Computed properties of HfW2TaSi4 (Pm)

HfW2TaSi4 was modelled from HfW2TiSi4 (Pm; itself made from TiSi by substitution) by replacing Ti by Ta.

Method
The geometry is from r2SCAN (our DFT code, 500 eV cutoff) under symmetry constraints. Single-point runs followed with rVV10 (VASP). Values from PBEsol (our DFT code) and the machine-learned potential PET-OMat-S follow a separate relaxation.

Computing times, on virtual CPUs of a shared Intel Xeon (Granite Rapids) server
Method | k-points | One run
r2SCAN (our DFT code) | 5×8×3 | 2.4 min on 4 CPUs
r2SCAN (VASP) | 5×8×3 | not given
PBEsol (our DFT code) | 5×8×3 | 2.4 min on 2 CPUs
rVV10 (VASP) | 5×8×3 | not given
rSCAN (VASP) | 5×8×3 | not given
PET-OMat-S | n/a | under 1 s on 1 CPU
One run is the wall time to compute the 16-atom cell from scratch, at fixed geometry with those k-points, plus any analysis of its bands, orbitals and charges, which differs between methods.

The density of states is a broadened average over interpolated bands, and can be 20% or more from the value at the Fermi level itself.

Properties
Property | r2SCAN | PBEsol | PET-OMat-S | rVV10
Formation energy (eV/atom) | −0.266 | −0.343 | −0.282 | n/a
Volume per atom (Å³) | 15.07 | 14.94 | 15.28 | n/a
Bulk modulus (GPa) | n/a | n/a | 196 | n/a
Density of states within 0.4 eV of E_F (states/eV per atom) | 0.43 | 0.49 | n/a | 0.49

It has no band gap in r2SCAN, and the states at the Fermi level are mainly W d and Ta d.

Stability
At 0 K, PET-OMat-S finds a vibration that is very soft or unstable.

Structure
The crystal is monoclinic (Pm). Its primitive cell in extended XYZ format, in Å:
16
Lattice="-6.0882 0 0.0505 0 4.056 0 0.0779 0 -9.7675" pbc="T T T"
Si -2.829 0 -5.715
Si -3.248 2.028 -8.981
Si -0.211 2.028 -8.03
Si -5.671 0 -6.664
Si -2.866 0 -0.647
Si -3.288 2.028 -4.194
Si -0.203 2.028 -3.062
Si -5.687 0 -1.61
Ta -1.028 2.028 -5.582
Ta -1.078 2.028 -0.623
Hf -1.95 0 -3.097
Hf -5.008 0 -4.179
W -1.89 0 -8.026
W -4.097 2.028 -6.651
W -4.918 0 -9.012
W -4.111 2.028 -1.663